Relaxed structures: SnSi2CGe2

In SnSi2CGe2, every Sn atom was replaced by Zr or Pb. Each began in the structure of SnSi2CGe2, and the atoms and the lattice relaxed within its symmetry.

SnSi2CGe2 (Imm2), relaxed in PBEsol (VASP):
{"group": "Imm2", "cell": {"a": 3.616, "b": 3.837, "c": 16.448}, "sites": [["C", "2b", 0, 0.5, 0.7634], ["Ge", "2b", 0, 0.5, 0.0774], ["Ge", "2b", 0, 0.5, 0.4043], ["Si", "2a", 0, 0, 0.3195], ["Si", "2a", 0, 0, 0.9949], ["Sn", "2a", 0, 0, 0.6906]]}

PbSi2CGe2 (Imm2), held on the lattice of SnSi2CGe2, relaxed in PBEsol (VASP):
{"group": "Imm2", "cell": {"a": 3.616, "b": 3.836, "c": 16.448}, "sites": [["C", "2a", 0, 0, 0.7708], ["Ge", "2a", 0, 0, 0.0716], ["Ge", "2a", 0, 0, 0.4034], ["Pb", "2b", 0, 0.5, 0.691], ["Si", "2b", 0, 0.5, 0.3213], ["Si", "2b", 0, 0.5, 0.992]]}
